Relaxed structures: HfSnSi2O8

The amount of B in HfSnSi2O8 was varied, by putting it in place of one Si atom (site 1 of 2) in cells of 48 and 24 atoms. In each cell the atoms and the lattice relaxed.

B substituting for Si (site 1 of 2) in HfSnSi2O8 (I-4m2), 12.5% B, spin-polarized, relaxed in PBE (Quantum ESPRESSO):
{"group": "I-42m", "cell": {"a": 9.365, "c": 11.99}, "sites": [["B", "2a", 0, 0, 0], ["Hf", "4c", 0, 0.5, 0], ["Hf", "4e", 0, 0, 0.2438], ["O", "8i", 0.0852, 0.0852, 0.0821], ["O", "8i", 0.0914, 0.0914, 0.5929], ["O", "8i", 0.1569, 0.1569, 0.7859], ["O", "8i", 0.1578, 0.1578, 0.2793], ["O", "16j", 0.0902, 0.4071, 0.1578], ["O", "16j", 0.1547, 0.3402, 0.4637], ["Si", "2b", 0, 0, 0.5], ["Si", "4d", 0, 0.5, 0.25], ["Si", "8i", 0.249, 0.249, 0.3731], ["Sn", "8i", 0.2489, 0.2489, 0.1214]]}

B substituting for Si (site 1 of 2) in HfSnSi2O8 (I-4m2), 25% B, spin-polarized, relaxed in PBE (Quantum ESPRESSO):
{"group": "P-4m2", "cell": {"a": 6.624, "c": 5.935}, "sites": [["B", "1b", 0.5, 0.5, 0], ["Hf", "1a", 0, 0, 0], ["Hf", "1c", 0.5, 0.5, 0.5], ["O", "4j", 0, 0.1834, 0.3149], ["O", "4j", 0, 0.3144, 0.9244], ["O", "4k", 0.1851, 0.5, 0.5592], ["O", "4k", 0.3302, 0.5, 0.1662], ["Si", "1d", 0, 0, 0.5], ["Si", "2g", 0, 0.5, 0.7421], ["Sn", "2g", 0, 0.5, 0.2373]]}
